Monoclinic Hg2Br3I from first principles

The starting structure is a calculated one from the Alexandria database (agm003195475).

Method
Structure relaxed by HSE06+D3 in the program VASP. Relaxed separately: r2SCAN+D3(BJ) (our DFT code) and the machine-learned potential SevenNet-l3i5+D3(BJ).

Computing times, on virtual CPUs of a shared AMD EPYC server
Method | k-points | One run
HSE06+D3 (VASP) | 3×3×1 | not given
r2SCAN+D3(BJ) (our DFT code) | 6×6×2 | 64 s on 1 CPU
r2SCAN+rVV10 (VASP) | 6×6×2 | not given
DD-r2SCANH (VASP) | 4×4×1 | not given
SevenNet-l3i5+D3(BJ) | n/a | under 1 s on 1 CPU
One run is the wall time to compute the 6-atom cell from scratch, at fixed geometry with those k-points, plus any analysis of its bands, orbitals and charges, which differs between methods. One run of DD-r2SCANH (VASP) leaves out the run for its permittivity. Semilocal runs correct the energies, forces and stresses of HSE06+D3 (VASP) for a coarse k-mesh, and a single run's time leaves them out.

Spin-orbit coupling is left out of the properties listed below, though the crystal holds Hg and I. The formation energy's elemental references include the Br2 molecule and the I2 molecule. HSE06+D3 (VASP): In tests on layered crystals, this functional mostly had a layer's own lattice within 1%, but put the layers 2 to 3% too far apart. The HSE06+D3 k-mesh is coarse, which can put its gap about 0.1 eV off.

Structure
The crystal is monoclinic (Cm). Its primitive cell in POSCAR format:
Hg2Br3I
1.0
3.5771 -2.3978 0.0012
3.5771 2.3978 0.0012
-0.0223 0 13.0829
Br I Hg
3 1 2
Direct
0.0677 0.0677 0.6404
0.2538 0.2538 0.1242
0.7384 0.7384 0.8759
0.5849 0.5849 0.3731
0.9984 0.9984 0.9985
0.3214 0.3214 0.5125

Properties
Band gap (eV): HSE06+D3 gives 3.09, r2SCAN+D3(BJ) gives 2.16
Formation energy (eV/atom): r2SCAN+D3(BJ) gives −0.696, SevenNet-l3i5+D3(BJ) gives −0.631
Volume per atom (Å³): HSE06+D3 gives 37.41, r2SCAN+D3(BJ) gives 34.42, SevenNet-l3i5+D3(BJ) gives 33.36
Bulk modulus (GPa): SevenNet-l3i5+D3(BJ) gives 9
Harmonic-mean electron mass (m_e): r2SCAN+D3(BJ) gives 0.412

In HSE06+D3 the gap is nearly direct; the conduction edge is mainly Hg s and Br p. BEEF-vdW in the program VASP disagrees on the volume per atom, giving 42.22 Å³. LDA in the program VASP disagrees on the harmonic-mean electron mass, giving 0.269 m_e. Local-orbital LDA in the program CP2K has no result, as it relaxes the crystal to another structure.

Stability
At 0 K, HSE06+D3 finds no imaginary vibration at the zone centre.